Relaxed structures: ScInN2

Hydrostatic pressure was applied to ScInN2. The atoms and the lattice relaxed at each pressure.

ScInN2 (R3m), relaxed in r2SCAN+rVV10 (VASP):
{"group": "R3m", "cell": {"a": 3.5, "c": 16.944}, "sites": [["In", "3a", 0, 0, 0.9995], ["N", "3a", 0, 0, 0.378], ["N", "3a", 0, 0, 0.8713], ["Sc", "3a", 0, 0, 0.5012]]}

ScInN2 (R3m), relaxed in vdW-DF-cx (SIESTA):
{"group": "R3m", "cell": {"a": 3.511, "c": 16.987}, "sites": [["In", "3a", 0, 0, 0.9993], ["N", "3a", 0, 0, 0.3791], ["N", "3a", 0, 0, 0.8701], ["Sc", "3a", 0, 0, 0.5015]]}

ScInN2 (R3m), at 2.5 GPa, relaxed in PBEsol (VASP):
{"group": "R3m", "cell": {"a": 3.47, "c": 16.776}, "sites": [["In", "3a", 0, 0, 0.9994], ["N", "3a", 0, 0, 0.3782], ["N", "3a", 0, 0, 0.8709], ["Sc", "3a", 0, 0, 0.5014]]}

ScInN2 (R3m), at 2.5 GPa, relaxed in r2SCAN+rVV10 (VASP):
{"group": "R3m", "cell": {"a": 3.481, "c": 16.84}, "sites": [["In", "3a", 0, 0, 0.0005], ["N", "3a", 0, 0, 0.1287], ["N", "3a", 0, 0, 0.6221], ["Sc", "3a", 0, 0, 0.4987]]}

ScInN2 (R3m), at 2.5 GPa, relaxed in vdW-DF-cx (SIESTA):
{"group": "R3m", "cell": {"a": 3.492, "c": 16.87}, "sites": [["In", "3a", 0, 0, 0.0007], ["N", "3a", 0, 0, 0.1299], ["N", "3a", 0, 0, 0.621], ["Sc", "3a", 0, 0, 0.4984]]}

ScInN2 (R3m), at 5 GPa, relaxed in PBEsol (VASP):
{"group": "R3m", "cell": {"a": 3.453, "c": 16.675}, "sites": [["In", "3a", 0, 0, 0.9994], ["N", "3a", 0, 0, 0.3782], ["N", "3a", 0, 0, 0.8709], ["Sc", "3a", 0, 0, 0.5015]]}

ScInN2 (R3m), at 5 GPa, relaxed in r2SCAN+rVV10 (VASP):
{"group": "R3m", "cell": {"a": 3.465, "c": 16.742}, "sites": [["In", "3a", 0, 0, 0.0005], ["N", "3a", 0, 0, 0.1288], ["N", "3a", 0, 0, 0.6221], ["Sc", "3a", 0, 0, 0.4986]]}

ScInN2 (R3m), at 5 GPa, relaxed in vdW-DF-cx (SIESTA):
{"group": "R3m", "cell": {"a": 3.474, "c": 16.771}, "sites": [["In", "3a", 0, 0, 0.9993], ["N", "3a", 0, 0, 0.379], ["N", "3a", 0, 0, 0.87], ["Sc", "3a", 0, 0, 0.5017]]}

ScInN2 (R3m), at 10 GPa, relaxed in PBEsol (VASP):
{"group": "R3m", "cell": {"a": 3.423, "c": 16.487}, "sites": [["In", "3a", 0, 0, 0.9995], ["N", "3a", 0, 0, 0.378], ["N", "3a", 0, 0, 0.8708], ["Sc", "3a", 0, 0, 0.5017]]}

ScInN2 (R3m), at 10 GPa, relaxed in r2SCAN+rVV10 (VASP):
{"group": "R3m", "cell": {"a": 3.434, "c": 16.563}, "sites": [["In", "3a", 0, 0, 0.9996], ["N", "3a", 0, 0, 0.3778], ["N", "3a", 0, 0, 0.8711], ["Sc", "3a", 0, 0, 0.5015]]}

ScInN2 (R3m), at 10 GPa, relaxed in vdW-DF-cx (SIESTA):
{"group": "R3m", "cell": {"a": 3.44, "c": 16.576}, "sites": [["In", "3a", 0, 0, 0.9994], ["N", "3a", 0, 0, 0.3788], ["N", "3a", 0, 0, 0.8699], ["Sc", "3a", 0, 0, 0.5019]]}
